Relaxed structures: MoVTe4

A uniaxial stress strained MoVTe4 along [1-100]. Positive strain is tensile. The atoms and the rest of the lattice relaxed, so that the only stress is the imposed one.

MoVTe4 (P-6m2), spin-polarized, relaxed in r2SCAN+rVV10:
{"group": "P-6m2", "cell": {"a": 3.572, "c": 14.071}, "sites": [["Mo", "1d", "1/3", "2/3", 0.5], ["Te", "2g", 0, 0, 0.3732], ["Te", "2h", "1/3", "2/3", 0.1238], ["V", "1a", 0, 0, 0]]}

MoVTe4 (P-6m2), spin-polarized, relaxed in rVV10:
{"group": "P-6m2", "cell": {"a": 3.624, "c": 14.076}, "sites": [["Mo", "1d", "1/3", "2/3", 0.5], ["Te", "2g", 0, 0, 0.371], ["Te", "2h", "1/3", "2/3", 0.1254], ["V", "1a", 0, 0, 0]]}

MoVTe4 (P-6m2), -1.5% uniaxial strain along [1-100], spin-polarized, relaxed in r2SCAN+rVV10:
{"group": "Amm2", "cell": {"a": 14.104, "b": 3.589, "c": 6.094}, "sites": [["Mo", "2b", 0.5, 0, 0.3333], ["Te", "4c", 0.1239, 0, 0.3349], ["Te", "4c", 0.3731, 0, 0.9984], ["V", "2a", 0, 0, 0.0001]]}

MoVTe4 (P-6m2), -1.5% uniaxial strain along [1-100], spin-polarized, relaxed in rVV10:
{"group": "Amm2", "cell": {"a": 14.117, "b": 3.641, "c": 6.182}, "sites": [["Mo", "2b", 0.5, 0, 0.333], ["Te", "4c", 0.1254, 0, 0.3353], ["Te", "4c", 0.3709, 0, 0.9981], ["V", "2a", 0, 0, 0.0002]]}

MoVTe4 (P-6m2), -3% uniaxial strain along [1-100], spin-polarized, relaxed in r2SCAN+rVV10:
{"group": "Amm2", "cell": {"a": 14.137, "b": 3.609, "c": 6.001}, "sites": [["Mo", "2b", 0.5, 0, 0.3328], ["Te", "4c", 0.124, 0, 0.3371], ["Te", "4c", 0.3729, 0, 0.9962], ["V", "2a", 0, 0, 0.0006]]}

MoVTe4 (P-6m2), -3% uniaxial strain along [1-100], spin-polarized, relaxed in rVV10:
{"group": "Amm2", "cell": {"a": 14.151, "b": 3.661, "c": 6.088}, "sites": [["Mo", "2b", 0.5, 0, 0.3329], ["Te", "4c", 0.1255, 0, 0.3373], ["Te", "4c", 0.3708, 0, 0.9962], ["V", "2a", 0, 0, 0.0002]]}

MoVTe4 (P-6m2), -4.5% uniaxial strain along [1-100], spin-polarized, relaxed in r2SCAN+rVV10:
{"group": "Amm2", "cell": {"a": 14.167, "b": 3.632, "c": 5.908}, "sites": [["Mo", "2b", 0.5, 0, 0.3326], ["Te", "4c", 0.1241, 0, 0.3392], ["Te", "4c", 0.3729, 0, 0.994], ["V", "2a", 0, 0, 0.0009]]}

MoVTe4 (P-6m2), -4.5% uniaxial strain along [1-100], spin-polarized, relaxed in rVV10:
{"group": "Amm2", "cell": {"a": 14.184, "b": 3.684, "c": 5.994}, "sites": [["Mo", "2b", 0.5, 0, 0.3328], ["Te", "4c", 0.1256, 0, 0.3395], ["Te", "4c", 0.3708, 0, 0.9941], ["V", "2a", 0, 0, 0.9999]]}

MoVTe4 (P-6m2), -4.5% uniaxial strain along [1-100], other dimensions held, spin-polarized, relaxed in r2SCAN+rVV10:
{"group": "Amm2", "cell": {"a": 14.068, "b": 3.572, "c": 5.908}, "sites": [["Mo", "2b", 0.5, 0, 0.3328], ["Te", "4c", 0.1253, 0, 0.3376], ["Te", "4c", 0.3713, 0, 0.9957], ["V", "2a", 0, 0, 0.0005]]}

MoVTe4 (P-6m2), -4.5% uniaxial strain along [1-100], other dimensions held, spin-polarized, relaxed in rVV10:
{"group": "Amm2", "cell": {"a": 14.076, "b": 3.624, "c": 5.994}, "sites": [["Mo", "2b", 0.5, 0, 0.3331], ["Te", "4c", 0.1269, 0, 0.3379], ["Te", "4c", 0.3691, 0, 0.9958], ["V", "2a", 0, 0, 0.9996]]}
